Relaxed structures: ZrNbMoC2

In ZrNbMoC2, every Zr atom was replaced by Ti or Ta. Each began in the structure of ZrNbMoC2, and the atoms and the lattice relaxed within its symmetry.

ZrNbMoC2 (R3m), relaxed in LDA (GPAW):
{"group": "R3m", "cell": {"a": 3.151, "c": 22.075}, "sites": [["C", "3a", 0, 0, 0.3893], ["C", "3a", 0, 0, 0.6049], ["Mo", "3a", 0, 0, 0.2268], ["Nb", "3a", 0, 0, 0.9982], ["Zr", "3a", 0, 0, 0.7808]]}

ZrNbMoC2 (R3m), relaxed in r2SCAN (our DFT code):
{"group": "R3m", "cell": {"a": 3.203, "c": 22.377}, "sites": [["C", "3a", 0, 0, 0.3894], ["C", "3a", 0, 0, 0.6048], ["Mo", "3a", 0, 0, 0.2271], ["Nb", "3a", 0, 0, 0.9981], ["Zr", "3a", 0, 0, 0.7807]]}

TiNbMoC2 (R3m), relaxed in r2SCAN (our DFT code):
{"group": "R3m", "cell": {"a": 3.109, "c": 21.784}, "sites": [["C", "3a", 0, 0, 0.3958], ["C", "3a", 0, 0, 0.6055], ["Mo", "3a", 0, 0, 0.7778], ["Nb", "3a", 0, 0, 0.0006], ["Ti", "3a", 0, 0, 0.2203]]}

TaNbMoC2 (R3m), relaxed in LDA (GPAW):
{"group": "R3m", "cell": {"a": 3.073, "c": 21.828}, "sites": [["C", "3a", 0, 0, 0.3953], ["C", "3a", 0, 0, 0.607], ["Mo", "3a", 0, 0, 0.7783], ["Nb", "3a", 0, 0, 0.0006], ["Ta", "3a", 0, 0, 0.2187]]}

TaNbMoC2 (R3m), held on the lattice of ZrNbMoC2, relaxed in PBEsol (our DFT code):
{"group": "R3m", "cell": {"a": 3.176, "c": 22.239}, "sites": [["C", "3a", 0, 0, 0.3933], ["C", "3a", 0, 0, 0.6043], ["Mo", "3a", 0, 0, 0.2231], ["Nb", "3a", 0, 0, 0.9992], ["Ta", "3a", 0, 0, 0.7801]]}

TaNbMoC2 (R3m), held on the lattice of ZrNbMoC2, relaxed in r2SCAN (our DFT code):
{"group": "R3m", "cell": {"a": 3.203, "c": 22.378}, "sites": [["C", "3a", 0, 0, 0.3958], ["C", "3a", 0, 0, 0.6063], ["Mo", "3a", 0, 0, 0.7769], ["Nb", "3a", 0, 0, 0.001], ["Ta", "3a", 0, 0, 0.22]]}
